Relaxed structures: Sb4Se5S

A uniaxial stress strained a sheet of Sb4Se5S in its plane, at right angles to a shortest lattice vector. Positive strain is tensile. The atoms and the rest of the lattice relaxed, so that the only stress is the imposed one.

A sheet of Sb4Se5S, -0.8% uniaxial strain in its plane, at right angles to a shortest lattice vector, relaxed in PBEsol (VASP):
10
Lattice="0 3.9167 0 -6.9936 -1.9583 0 0 0 19.9577" pbc="T T F"
Se -0.611 1.958 6.581
Se -4.383 1.958 6.695
Sb -6.596 1.958 8.095
Sb -3.098 0 8.199
S -4.982 0 9.833
Se -1.888 1.958 10.041
Sb -3.942 1.958 11.659
Sb -0.371 0 11.975
Se -2.709 0 13.212
Se -6.387 0 13.499

A sheet of Sb4Se5S, +0.8% uniaxial strain in its plane, at right angles to a shortest lattice vector, relaxed in PBEsol (VASP):
10
Lattice="0 3.9089 0 -7.1064 -1.9544 0 0 0 19.9577" pbc="T T F"
Se -0.625 1.954 6.634
Se -4.498 1.954 6.704
Sb -6.695 1.954 8.131
Sb -3.176 0 8.191
S -5.035 0 9.853
Se -1.947 1.954 10.016
Sb -3.978 1.954 11.666
Sb -0.386 0 11.942
Se -2.709 0 13.204
Se -6.484 0 13.447

A sheet of Sb4Se5S, +1.6% uniaxial strain in its plane, at right angles to a shortest lattice vector, relaxed in PBEsol (VASP):
10
Lattice="0 3.9054 0 -7.1628 -1.9527 0 0 0 19.9577" pbc="T T F"
Se -4.555 1.953 6.71
Se -0.63 1.953 6.659
Sb -6.745 1.953 8.148
Sb -3.216 0 8.187
S -5.062 0 9.864
Se -1.977 1.953 10.003
Sb -3.995 1.953 11.67
Sb -0.393 0 11.925
Se -2.709 0 13.201
Se -6.533 0 13.42

A sheet of Sb4Se5S, +1.6% uniaxial strain in its plane, at right angles to a shortest lattice vector, other dimensions held, relaxed in PBEsol (VASP):
10
Lattice="0 3.9129 0 -7.1628 -1.9564 0 0 0 19.9577" pbc="T T F"
Se -4.551 1.956 6.713
Se -0.626 1.956 6.662
Sb -6.742 1.956 8.149
Sb -3.214 0 8.189
S -5.061 0 9.864
Se -1.978 1.956 10.003
Sb -3.996 1.956 11.669
Sb -0.396 0 11.924
Se -2.713 0 13.198
Se -6.537 0 13.417
